Relaxed structures: Mo2C

The amount of W in Mo2C was varied, by putting it in place of one Mo atom in cells of 24 and 12 atoms. In each cell the atoms and the lattice relaxed.

Mo2C (Pbcn), relaxed in LDA:
{"group": "Pbcn", "cell": {"a": 4.69, "b": 5.966, "c": 5.149}, "sites": [["C", "4c", 0, 0.3773, 0.75], ["Mo", "8d", 0.2453, 0.1222, 0.5796]]}

W substituting for Mo in Mo2C (Pbcn), 6.25% W, relaxed in LDA:
24
Lattice="-4.6881 0.0022 -5.1493 4.6867 0.0013 -5.1481 4.6879 -5.973 0.0026" pbc="T T T"
Mo 3.493 -3.715 -8.136
Mo -1.156 -0.731 -8.137
Mo 5.837 -5.235 -7.312
Mo 1.19 -2.255 -7.314
C 0.001 -3.719 -6.436
C 4.68 -3.714 -6.436
C -2.34 -0.73 -6.434
C 2.339 -0.729 -6.432
Mo 3.551 -5.247 -5.551
Mo 8.227 -5.239 -5.558
Mo -1.189 -2.252 -5.56
Mo 3.489 -2.255 -5.551
Mo 1.196 -3.718 -4.737
Mo 5.88 -3.714 -4.742
Mo -3.537 -0.728 -4.741
W 1.142 -0.726 -4.739
C 2.347 -5.24 -3.86
C 7.028 -5.236 -3.861
C 0.001 -2.254 -3.858
C 4.687 -2.252 -3.86
Mo 3.492 -3.716 -2.98
Mo -1.154 -0.73 -2.978
Mo 5.837 -5.245 -2.16
Mo 1.197 -2.255 -2.161

W substituting for Mo in Mo2C (Pbcn), 12.5% W, relaxed in LDA:
12
Lattice="-4.6914 0.0006 -0.0006 -0.0007 0.0039 -5.1493 0.0007 -5.97 0.0045" pbc="T T T"
Mo -3.496 -3.711 -4.74
W -3.546 -0.723 -4.74
C -2.345 -5.232 -3.862
C -4.69 -2.25 -3.858
Mo -1.195 -3.713 -2.988
Mo -1.161 -0.733 -2.985
Mo -3.54 -5.236 -2.159
Mo -3.498 -2.254 -2.16
C -0.004 -3.716 -1.288
C -2.345 -0.729 -1.282
Mo -1.135 -5.243 -0.405
Mo -1.193 -2.253 -0.407
